Relaxed structures: Hf3Zr3Ti2N8

One point defect at a time was put into Hf3Zr3Ti2N8: N vacancy (next to 2 Hf, 2 Ti and 2 Zr); N interstitial. The perfect cell has 48 atoms. Its lattice was held, and the atoms relaxed.

A neutral N vacancy (next to 2 Hf, 2 Ti and 2 Zr) in Hf3Zr3Ti2N8 (Cm), 48-atom cell, relaxed in r2SCAN:
47
Lattice="5.2684 -4.758 0.0024 -5.2684 -4.758 -0.0024 1.9108 0 -10.833" pbc="T T T"
Hf 1.902 -6.376 -10.827
Hf 1.902 -3.14 -10.827
N 0.479 -7.927 -10.137
N 0.453 -4.758 -10.143
N 0.479 -1.589 -10.137
Ti -0.939 -6.354 -9.494
Ti -0.939 -3.162 -9.494
Ti 4.337 -4.758 -9.442
N 2.904 -6.345 -8.816
N -2.382 -4.758 -8.817
N 2.904 -3.171 -8.816
Hf 1.423 -7.915 -8.165
Hf 1.427 -4.758 -8.186
Hf 1.423 -1.601 -8.165
N 0 -6.344 -7.496
N 5.281 -4.758 -7.493
N 0 -3.172 -7.496
Hf 3.841 -6.342 -6.815
Hf -1.413 -4.758 -6.828
Hf 3.841 -3.174 -6.815
N 2.429 -7.936 -6.14
N 2.43 -4.758 -6.149
N 2.429 -1.58 -6.14
Zr 0.966 -6.338 -5.366
Zr -4.316 -4.758 -5.358
Zr 0.966 -3.178 -5.366
N -0.492 -7.934 -4.727
N -0.504 -4.758 -4.729
N -0.492 -1.582 -4.727
Zr -1.91 -6.358 -4.014
Zr 3.346 -4.758 -3.998
Zr -1.91 -3.158 -4.014
N 1.838 -6.342 -3.329
N -3.41 -4.758 -3.339
N 1.838 -3.174 -3.329
Ti 0.419 -4.758 -2.791
Ti 0.451 -7.928 -2.718
Ti 0.451 -1.588 -2.718
N -0.895 -6.338 -2.009
N 4.382 -4.758 -2.012
N -0.895 -3.178 -2.009
Zr 2.87 -6.376 -1.349
Zr -2.427 -4.758 -1.329
Zr 2.87 -3.14 -1.349
N 1.387 -7.934 -0.656
N 1.387 -1.582 -0.656
Hf -5.254 -4.758 -0.018

A neutral N vacancy (next to 2 Hf, 2 Ti and 2 Zr) in Hf3Zr3Ti2N8 (Cm), 48-atom cell, relaxed in PBEsol:
47
Lattice="5.2335 -4.7251 0.0032 -5.2335 -4.7251 -0.0032 1.8966 0 -10.7604" pbc="T T T"
Hf 1.878 -6.338 -10.746
Hf 1.878 -3.112 -10.746
N 0.457 -7.873 -10.071
N 0.445 -4.725 -10.073
N 0.457 -1.577 -10.071
Ti -0.938 -6.309 -9.435
Ti 4.331 -4.725 -9.352
Ti -0.938 -3.142 -9.435
N 2.902 -6.294 -8.77
N -2.347 -4.725 -8.765
N 2.902 -3.156 -8.77
Hf 1.427 -7.862 -8.105
Hf 1.426 -4.725 -8.124
Hf 1.427 -1.588 -8.105
N 0 -6.3 -7.455
N 0 -3.151 -7.455
N 5.247 -4.725 -7.446
Hf 3.818 -6.299 -6.764
Hf -1.401 -4.725 -6.769
Hf 3.818 -3.151 -6.764
N 2.407 -7.879 -6.09
N 2.408 -4.725 -6.096
N 2.407 -1.572 -6.09
Zr 0.955 -6.297 -5.339
Zr 0.955 -3.153 -5.339
Zr 0.941 0 -5.338
N -0.488 -7.878 -4.68
N -0.499 -4.725 -4.687
N -0.488 -1.572 -4.68
Zr -1.913 -6.311 -3.995
Zr 3.315 -4.725 -3.977
Zr -1.913 -3.139 -3.995
N 1.815 -6.292 -3.303
N -3.404 -4.725 -3.319
N 1.815 -3.158 -3.303
Ti 0.399 -4.725 -2.784
Ti 0.452 -7.873 -2.691
Ti 0.452 -1.577 -2.691
N -0.887 -6.296 -2.003
N 4.346 -4.725 -2.005
N -0.887 -3.154 -2.003
Zr 2.861 -6.34 -1.349
Zr -2.405 -4.725 -1.323
Zr 2.861 -3.11 -1.349
N 1.386 -7.875 -0.655
N 1.386 -1.575 -0.655
Hf -5.223 -4.725 -0.018

A neutral N interstitial in Hf3Zr3Ti2N8 (Cm), 48-atom cell, relaxed in r2SCAN:
49
Lattice="5.2684 -4.758 0.0024 -5.2684 -4.758 -0.0024 1.9108 0 -10.833" pbc="T T T"
Hf 1.88 -9.47 -10.805
Hf 1.88 -6.325 -10.805
N 0.384 -7.898 -10.154
N 0.431 -4.729 -10.125
N 0.431 -1.551 -10.125
Ti -0.991 -6.291 -9.453
Ti 4.278 -4.746 -9.45
Ti -0.965 -3.14 -9.448
N 2.861 -6.317 -8.814
N -2.407 -4.72 -8.817
N 2.87 -3.14 -8.808
Hf 1.389 -7.898 -8.169
Hf 1.398 -4.72 -8.16
Hf 1.398 -1.56 -8.16
N -0.013 -6.312 -7.493
N 5.256 -4.725 -7.49
N 0.018 -3.14 -7.432
Hf 3.838 -6.319 -6.84
Hf -1.43 -4.718 -6.842
Hf 3.84 -3.14 -6.803
N 2.437 -4.741 -6.152
N 2.437 -1.538 -6.152
N 2.433 -7.898 -6.141
Zr 0.954 -9.471 -5.368
Zr 0.954 -6.324 -5.368
Zr 0.999 -3.14 -5.294
N -0.464 -4.688 -4.774
N -0.464 -1.591 -4.774
N -0.498 -7.898 -4.731
Zr -1.808 -6.239 -4.066
Zr 3.461 -4.799 -4.063
Zr -1.884 -3.14 -3.993
N 1.822 -6.385 -3.329
N -3.446 -4.652 -3.331
N 1.771 -3.828 -3.302
N 1.771 -2.451 -3.302
Ti 0.386 -7.898 -2.739
Ti 0.276 -4.88 -2.619
Ti 0.276 -1.399 -2.619
N -0.976 -6.361 -1.958
N 4.292 -4.676 -1.955
N -0.899 -3.14 -2.007
Zr 2.792 -3.14 -1.387
Zr 2.796 -6.327 -1.316
Zr -2.472 -4.71 -1.319
N 1.337 -7.898 -0.632
N 1.337 -4.744 -0.615
N 1.337 -1.536 -0.615
Hf -0.026 -3.14 -0.009

A neutral N interstitial in Hf3Zr3Ti2N8 (Cm), 48-atom cell, relaxed in PBEsol:
49
Lattice="5.2335 -4.7251 0.0032 -5.2335 -4.7251 -0.0032 1.8966 0 -10.7604" pbc="T T T"
Hf 1.855 -9.404 -10.731
Hf 1.855 -6.282 -10.731
N 0.364 -7.843 -10.083
N 0.411 -4.694 -10.052
N 0.411 -1.541 -10.052
Ti -0.992 -6.251 -9.398
Ti 4.241 -4.71 -9.395
Ti -0.966 -3.118 -9.392
N 2.86 -6.274 -8.761
N -2.374 -4.687 -8.764
N 2.866 -3.118 -8.755
Hf 1.393 -7.843 -8.111
Hf 1.403 -4.689 -8.101
Hf 1.403 -1.547 -8.101
N -0.014 -6.268 -7.454
N 5.219 -4.693 -7.45
N 0.015 -3.118 -7.396
Hf 3.816 -6.275 -6.783
Hf -1.418 -4.686 -6.787
Hf 3.817 -3.118 -6.753
N 2.414 -7.843 -6.094
N 2.419 -4.708 -6.103
N 2.419 -1.528 -6.103
Zr 0.95 -9.408 -5.341
Zr 0.95 -6.278 -5.341
Zr 0.992 -3.118 -5.272
N -0.486 -7.843 -4.686
N -0.457 -4.657 -4.723
N -0.457 -1.579 -4.723
Zr -1.803 -6.198 -4.049
Zr 3.43 -4.763 -4.046
Zr -1.885 -3.118 -3.976
N 1.804 -6.333 -3.304
N -3.43 -4.627 -3.307
N 1.751 -3.8 -3.278
N 1.751 -2.435 -3.278
Ti 0.391 -7.843 -2.704
Ti 0.281 -4.856 -2.587
Ti 0.281 -1.38 -2.587
N -0.978 -6.321 -1.956
N 4.256 -4.64 -1.953
N -0.891 -3.118 -2.005
Zr 2.769 -3.118 -1.378
Zr 2.78 -6.282 -1.309
Zr -2.454 -4.679 -1.312
N 1.334 -7.843 -0.629
N 1.33 -4.713 -0.615
N 1.33 -1.523 -0.615
Hf -0.034 -3.118 -0.004
